Relaxed structures: MoAlO2

Hydrostatic pressure was applied to MoAlO2. The atoms and the lattice relaxed at each pressure.

MoAlO2 (R-3m), relaxed in mBEEF (VASP):
{"group": "R-3m", "cell": {"a": 2.777, "c": 19.581}, "sites": [["Al", "3a", 0, 0, 0], ["Mo", "3b", 0, 0, 0.5], ["O", "6c", 0, 0, 0.0968]]}

MoAlO2 (R-3m), at 4 GPa, relaxed in r2SCAN (VASP):
{"group": "R-3m", "cell": {"a": 2.767, "c": 19.537}, "sites": [["Al", "3a", 0, 0, 0], ["Mo", "3b", 0, 0, 0.5], ["O", "6c", 0, 0, 0.0962]]}

MoAlO2 (R-3m), at 4 GPa, relaxed in PBEsol (VASP):
{"group": "R-3m", "cell": {"a": 2.753, "c": 19.534}, "sites": [["Al", "3a", 0, 0, 0], ["Mo", "3b", 0, 0, 0.5], ["O", "6c", 0, 0, 0.0967]]}

MoAlO2 (R-3m), at 4 GPa, relaxed in mBEEF (VASP):
{"group": "R-3m", "cell": {"a": 2.757, "c": 19.503}, "sites": [["Al", "3a", 0, 0, 0], ["Mo", "3b", 0, 0, 0.5], ["O", "6c", 0, 0, 0.0965]]}

MoAlO2 (R-3m), at 8 GPa, relaxed in r2SCAN (VASP):
{"group": "R-3m", "cell": {"a": 2.749, "c": 19.469}, "sites": [["Al", "3a", 0, 0, 0], ["Mo", "3b", 0, 0, 0.5], ["O", "6c", 0, 0, 0.0959]]}

MoAlO2 (R-3m), at 8 GPa, relaxed in PBEsol (VASP):
{"group": "R-3m", "cell": {"a": 2.735, "c": 19.462}, "sites": [["Al", "3a", 0, 0, 0], ["Mo", "3b", 0, 0, 0.5], ["O", "6c", 0, 0, 0.0964]]}

MoAlO2 (R-3m), at 8 GPa, relaxed in mBEEF (VASP):
{"group": "R-3m", "cell": {"a": 2.739, "c": 19.431}, "sites": [["Al", "3a", 0, 0, 0], ["Mo", "3b", 0, 0, 0.5], ["O", "6c", 0, 0, 0.0962]]}

MoAlO2 (R-3m), at 12 GPa, relaxed in r2SCAN (VASP):
{"group": "R-3m", "cell": {"a": 2.732, "c": 19.405}, "sites": [["Al", "3a", 0, 0, 0], ["Mo", "3b", 0, 0, 0.5], ["O", "6c", 0, 0, 0.0957]]}

MoAlO2 (R-3m), at 12 GPa, relaxed in PBEsol (VASP):
{"group": "R-3m", "cell": {"a": 2.718, "c": 19.395}, "sites": [["Al", "3a", 0, 0, 0], ["Mo", "3b", 0, 0, 0.5], ["O", "6c", 0, 0, 0.0961]]}

MoAlO2 (R-3m), at 12 GPa, relaxed in mBEEF (VASP):
{"group": "R-3m", "cell": {"a": 2.722, "c": 19.364}, "sites": [["Al", "3a", 0, 0, 0], ["Mo", "3b", 0, 0, 0.5], ["O", "6c", 0, 0, 0.096]]}

MoAlO2 (R-3m), at 16 GPa, relaxed in r2SCAN (VASP):
{"group": "R-3m", "cell": {"a": 2.716, "c": 19.345}, "sites": [["Al", "3a", 0, 0, 0], ["Mo", "3b", 0, 0, 0.5], ["O", "6c", 0, 0, 0.0955]]}

MoAlO2 (R-3m), at 16 GPa, relaxed in PBEsol (VASP):
{"group": "R-3m", "cell": {"a": 2.702, "c": 19.332}, "sites": [["Al", "3a", 0, 0, 0], ["Mo", "3b", 0, 0, 0.5], ["O", "6c", 0, 0, 0.0959]]}

MoAlO2 (R-3m), at 16 GPa, relaxed in mBEEF (VASP):
{"group": "R-3m", "cell": {"a": 2.706, "c": 19.302}, "sites": [["Al", "3a", 0, 0, 0], ["Mo", "3b", 0, 0, 0.5], ["O", "6c", 0, 0, 0.0957]]}
